Relaxed structures: GeSi2C3

In GeSi2C3, every Ge atom was replaced by Sn or Hf. Each began in the structure of GeSi2C3, and the atoms and the lattice relaxed within its symmetry.

GeSi2C3 (Imm2), unstable to distortion according to a learned potential, relaxed in PBE (VASP):
{"group": "Imm2", "cell": {"a": 2.941, "b": 3.217, "c": 14.345}, "sites": [["C", "2a", 0, 0, 0.5852], ["C", "2a", 0, 0, 0.9329], ["C", "2b", 0, 0.5, 0.1476], ["Ge", "2b", 0, 0.5, 0.8534], ["Si", "2a", 0, 0, 0.22], ["Si", "2b", 0, 0.5, 0.5108]]}

SnSi2C3 (Imm2), relaxed in PBE (VASP):
{"group": "Imm2", "cell": {"a": 2.814, "b": 3.15, "c": 20.234}, "sites": [["C", "2a", 0, 0, 0.5779], ["C", "2a", 0, 0, 0.9654], ["C", "2b", 0, 0.5, 0.1194], ["Si", "2a", 0, 0, 0.1785], ["Si", "2b", 0, 0.5, 0.5196], ["Sn", "2b", 0, 0.5, 0.8891]]}

SnSi2C3 (Imm2), held on the lattice of GeSi2C3, relaxed in PBE (VASP):
{"group": "Imm2", "cell": {"a": 2.942, "b": 3.217, "c": 14.345}, "sites": [["C", "2a", 0, 0, 0.5851], ["C", "2a", 0, 0, 0.9439], ["C", "2b", 0, 0.5, 0.144], ["Si", "2a", 0, 0, 0.2097], ["Si", "2b", 0, 0.5, 0.5159], ["Sn", "2b", 0, 0.5, 0.8514]]}
